Magnetic moments of TmCo4C4 (P42/n)

The starting structure is that of SmOs4B4 (P42/n), with Sm replaced by Tm, Os replaced by Co, and B replaced by C.

Method
VASP relaxed the atoms and the lattice in PBE, with PBE PAW potentials (C, Co, Tm_3), a 520 eV cutoff, Gaussian smearing of 0.1 eV and 4×4×7 k-points along the computed cell's own vectors. The spins are collinear and spin–orbit coupling is left out, so no moment has an orbital part. An atom's moment is the part within a sphere round it, so the atoms' moments needn't add up to the cell's.

Computing times, on virtual CPUs of a shared Intel Xeon server
Method | k-points | Work | Runs | Total CPU time
PBE (VASP) | 4×4×7 | 1 cell of 18 atoms, relaxed | 6 | 57 min
A total includes any relaxation, mostly from another method's geometry, and further runs for band edges, spin states, other properties or references, whose cells and meshes can differ.

The 4f electrons of Tm are frozen in the core, as in Tm³⁺, so no computed moment includes theirs. By Hund's rules the free ion has 7 μB, from spin and orbit together, and a crystal's field can lower that. The PBE formation energy is against the pure elements, each relaxed by the same method, and has no fitted corrections. In a test on known compounds, such values lay typically 0.05 eV per atom from measured enthalpies, and over 0.18 in one case of ten.

Results
Property | Method and value
Net spin moment of the 18-atom cell, without the 4f electrons of Tm | PBE gives 0.02 μB
Formation energy | PBE gives 0.084 eV/atom
Volume | PBE gives 9.75 Å³ per atom

In PBE the state given has no atom with a moment of 0.1 μB or more, and no gap or one of under 0.1 eV. Its spins started with sizes of 2.5 μB on Co. The crystal was first relaxed from a start with parallel spins, and two other patterns of signs were then tried at that geometry. Both ended with much the same moments as the first. An order that wasn't tried may lie lower. The relaxation kept the symmetry of the atoms and their starting spins. Any distortions of under 0.02 Å were then averaged out.

As the formation energy is positive, the crystal is unstable against its elements in this method.

Structure
The crystal is tetragonal, P42/n (No. 86, origin choice 1), with a = 6.992 Å, c = 3.589 Å. These and the sites are of the conventional cell, and the computed one has 18 atoms.

Element | Site | Position | Spin moment in PBE, without the 4f electrons of Tm (μB)
C | 8g | 0.3260, 0.2153, 0.1279 | 0.00
Co | 8g | 0.5922, 0.1647, 0.1438 | 0.00
Tm | 2a | 0, 0, 0 | 0.00